Relaxed structures: TaVMoC2

One point defect at a time was put into TaVMoC2: Mo-on-V antisite; Mo vacancy; V-on-Mo antisite. The perfect cell has 35 atoms. Its lattice was held, and the atoms relaxed.

TaVMoC2 (R3m), relaxed in r2SCAN:
{"group": "R3m", "cell": {"a": 3.042, "c": 21.411}, "sites": [["C", "3a", 0, 0, 0.3905], ["C", "3a", 0, 0, 0.6116], ["Mo", "3a", 0, 0, 0.7767], ["Ta", "3a", 0, 0, 0.2209], ["V", "3a", 0, 0, 0.0004]]}

TaVMoC2 (R3m), relaxed in r2SCAN+SOC:
{"group": "R3m", "cell": {"a": 3.041, "c": 21.411}, "sites": [["C", "3a", 0, 0, 0.3904], ["C", "3a", 0, 0, 0.6115], ["Mo", "3a", 0, 0, 0.7767], ["Ta", "3a", 0, 0, 0.2209], ["V", "3a", 0, 0, 0.0004]]}

A neutral Mo-on-V antisite in TaVMoC2 (R3m), 35-atom cell, relaxed in r2SCAN:
{"group": "R3", "cell": {"a": 8.049, "c": 21.411}, "sites": [["C", "3a", 0, 0, 0.3883], ["C", "3a", 0, 0, 0.6098], ["C", "9b", 0.0471, 0.8093, 0.2763], ["C", "9b", 0.0485, 0.8062, 0.0561], ["C", "9b", 0.1389, 0.4233, 0.6082], ["C", "9b", 0.1426, 0.4288, 0.3884], ["Mo", "3a", 0, 0, 0.2233], ["Mo", "3a", 0, 0, 0.9996], ["Mo", "9b", 0.0484, 0.8093, 0.8894], ["Mo", "9b", 0.1443, 0.4286, 0.223], ["Ta", "3a", 0, 0, 0.7792], ["Ta", "9b", 0.0484, 0.8103, 0.446], ["Ta", "9b", 0.1425, 0.4279, 0.7796], ["V", "9b", 0.0461, 0.8097, 0.6665], ["V", "9b", 0.1433, 0.4304, 0.9996]]}

A neutral Mo-on-V antisite in TaVMoC2 (R3m), 35-atom cell, relaxed in PBEsol:
{"group": "R3", "cell": {"a": 7.997, "c": 21.301}, "sites": [["C", "3a", 0, 0, 0.388], ["C", "3a", 0, 0, 0.6099], ["C", "9b", 0.0471, 0.8092, 0.2765], ["C", "9b", 0.0485, 0.8061, 0.0557], ["C", "9b", 0.1389, 0.4233, 0.6084], ["C", "9b", 0.1425, 0.4288, 0.388], ["Mo", "3a", 0, 0, 0.2235], ["Mo", "3a", 0, 0, 0.9996], ["Mo", "9b", 0.0483, 0.8093, 0.8896], ["Mo", "9b", 0.1446, 0.4287, 0.2232], ["Ta", "3a", 0, 0, 0.7792], ["Ta", "9b", 0.0487, 0.8105, 0.446], ["Ta", "9b", 0.1425, 0.4279, 0.7796], ["V", "9b", 0.0462, 0.8098, 0.6665], ["V", "9b", 0.1432, 0.4302, 0.9997]]}

A neutral Mo-on-V antisite in TaVMoC2 (R3m), 35-atom cell, relaxed in r2SCAN+SOC:
{"group": "R3", "cell": {"a": 8.046, "c": 21.411}, "sites": [["C", "3a", 0, 0, 0.3884], ["C", "3a", 0, 0, 0.6098], ["C", "9b", 0.0471, 0.8093, 0.2763], ["C", "9b", 0.0485, 0.8062, 0.0562], ["C", "9b", 0.1389, 0.4233, 0.6082], ["C", "9b", 0.1426, 0.4288, 0.3885], ["Mo", "3a", 0, 0, 0.2233], ["Mo", "3a", 0, 0, 0.9996], ["Mo", "9b", 0.0484, 0.8093, 0.8893], ["Mo", "9b", 0.1443, 0.4286, 0.223], ["Ta", "3a", 0, 0, 0.7792], ["Ta", "9b", 0.0484, 0.8103, 0.446], ["Ta", "9b", 0.1425, 0.4279, 0.7796], ["V", "9b", 0.0461, 0.8097, 0.6665], ["V", "9b", 0.1433, 0.4304, 0.9996]]}

A neutral Mo vacancy in TaVMoC2 (R3m), 35-atom cell, relaxed in r2SCAN:
{"group": "R3", "cell": {"a": 8.049, "c": 21.411}, "sites": [["C", "3a", 0, 0, 0.2445], ["C", "3a", 0, 0, 0.4663], ["C", "9b", 0.0464, 0.8092, 0.9117], ["C", "9b", 0.0468, 0.81, 0.1334], ["C", "9b", 0.1416, 0.4267, 0.2466], ["C", "9b", 0.1421, 0.4285, 0.466], ["Mo", "9b", 0.0476, 0.8054, 0.7481], ["Mo", "9b", 0.1455, 0.4237, 0.0822], ["Ta", "3a", 0, 0, 0.6364], ["Ta", "9b", 0.0446, 0.8066, 0.3025], ["Ta", "9b", 0.1396, 0.4277, 0.6355], ["V", "3a", 0, 0, 0.8565], ["V", "9b", 0.0531, 0.8152, 0.5245], ["V", "9b", 0.1473, 0.4337, 0.8546]]}

A neutral Mo vacancy in TaVMoC2 (R3m), 35-atom cell, relaxed in PBEsol:
{"group": "R3", "cell": {"a": 7.997, "c": 21.301}, "sites": [["C", "3a", 0, 0, 0.2443], ["C", "3a", 0, 0, 0.4665], ["C", "9b", 0.0464, 0.8115, 0.1332], ["C", "9b", 0.0466, 0.8095, 0.9114], ["C", "9b", 0.1417, 0.4268, 0.246], ["C", "9b", 0.1424, 0.4285, 0.4663], ["Mo", "9b", 0.0476, 0.8057, 0.7483], ["Mo", "9b", 0.1455, 0.4242, 0.0823], ["Ta", "3a", 0, 0, 0.6364], ["Ta", "9b", 0.0446, 0.8068, 0.3026], ["Ta", "9b", 0.1393, 0.427, 0.6356], ["V", "3a", 0, 0, 0.8568], ["V", "9b", 0.0523, 0.8144, 0.5244], ["V", "9b", 0.1468, 0.433, 0.8549]]}

A neutral Mo vacancy in TaVMoC2 (R3m), 35-atom cell, relaxed in r2SCAN+SOC:
{"group": "R3", "cell": {"a": 8.046, "c": 21.411}, "sites": [["C", "3a", 0, 0, 0.2446], ["C", "3a", 0, 0, 0.4663], ["C", "9b", 0.0464, 0.8091, 0.9118], ["C", "9b", 0.0468, 0.8101, 0.1335], ["C", "9b", 0.1416, 0.4267, 0.2467], ["C", "9b", 0.1421, 0.4286, 0.466], ["Mo", "9b", 0.0476, 0.8055, 0.7481], ["Mo", "9b", 0.1455, 0.4237, 0.0822], ["Ta", "3a", 0, 0, 0.6364], ["Ta", "9b", 0.0447, 0.8067, 0.3025], ["Ta", "9b", 0.1396, 0.4277, 0.6355], ["V", "3a", 0, 0, 0.8565], ["V", "9b", 0.0532, 0.8152, 0.5245], ["V", "9b", 0.1472, 0.4337, 0.8546]]}

A neutral V-on-Mo antisite in TaVMoC2 (R3m), 35-atom cell, relaxed in r2SCAN:
{"group": "R3", "cell": {"a": 8.049, "c": 21.411}, "sites": [["C", "3a", 0, 0, 0.2459], ["C", "3a", 0, 0, 0.4665], ["C", "9b", 0.0463, 0.8135, 0.1326], ["C", "9b", 0.0475, 0.8096, 0.9121], ["C", "9b", 0.1423, 0.4284, 0.2456], ["C", "9b", 0.1432, 0.4286, 0.4665], ["Mo", "9b", 0.048, 0.8086, 0.7471], ["Mo", "9b", 0.1431, 0.4275, 0.0807], ["Ta", "3a", 0, 0, 0.6358], ["Ta", "9b", 0.0469, 0.8087, 0.303], ["Ta", "9b", 0.1428, 0.429, 0.6365], ["V", "3a", 0, 0, 0.0834], ["V", "3a", 0, 0, 0.8569], ["V", "9b", 0.0473, 0.8082, 0.5232], ["V", "9b", 0.1438, 0.4296, 0.8566]]}

A neutral V-on-Mo antisite in TaVMoC2 (R3m), 35-atom cell, relaxed in PBEsol:
{"group": "R3", "cell": {"a": 7.997, "c": 21.301}, "sites": [["C", "3a", 0, 0, 0.2455], ["C", "3a", 0, 0, 0.4667], ["C", "9b", 0.0464, 0.8133, 0.1328], ["C", "9b", 0.0476, 0.8097, 0.9117], ["C", "9b", 0.1422, 0.4284, 0.2451], ["C", "9b", 0.1432, 0.4286, 0.4666], ["Mo", "9b", 0.0481, 0.8087, 0.7473], ["Mo", "9b", 0.1431, 0.4275, 0.0809], ["Ta", "3a", 0, 0, 0.6358], ["Ta", "9b", 0.047, 0.8087, 0.303], ["Ta", "9b", 0.1428, 0.4289, 0.6366], ["V", "3a", 0, 0, 0.0835], ["V", "3a", 0, 0, 0.8569], ["V", "9b", 0.0471, 0.8082, 0.5232], ["V", "9b", 0.1438, 0.4296, 0.8566]]}

A neutral V-on-Mo antisite in TaVMoC2 (R3m), 35-atom cell, relaxed in r2SCAN+SOC:
{"group": "R3", "cell": {"a": 8.046, "c": 21.411}, "sites": [["C", "3a", 0, 0, 0.246], ["C", "3a", 0, 0, 0.4665], ["C", "9b", 0.0463, 0.8135, 0.1326], ["C", "9b", 0.0475, 0.8096, 0.9122], ["C", "9b", 0.1423, 0.4284, 0.2456], ["C", "9b", 0.1432, 0.4286, 0.4665], ["Mo", "9b", 0.0479, 0.8085, 0.7471], ["Mo", "9b", 0.1432, 0.4275, 0.0807], ["Ta", "3a", 0, 0, 0.6358], ["Ta", "9b", 0.0469, 0.8087, 0.303], ["Ta", "9b", 0.1428, 0.429, 0.6365], ["V", "3a", 0, 0, 0.0834], ["V", "3a", 0, 0, 0.8569], ["V", "9b", 0.0473, 0.8082, 0.5232], ["V", "9b", 0.1438, 0.4296, 0.8566]]}
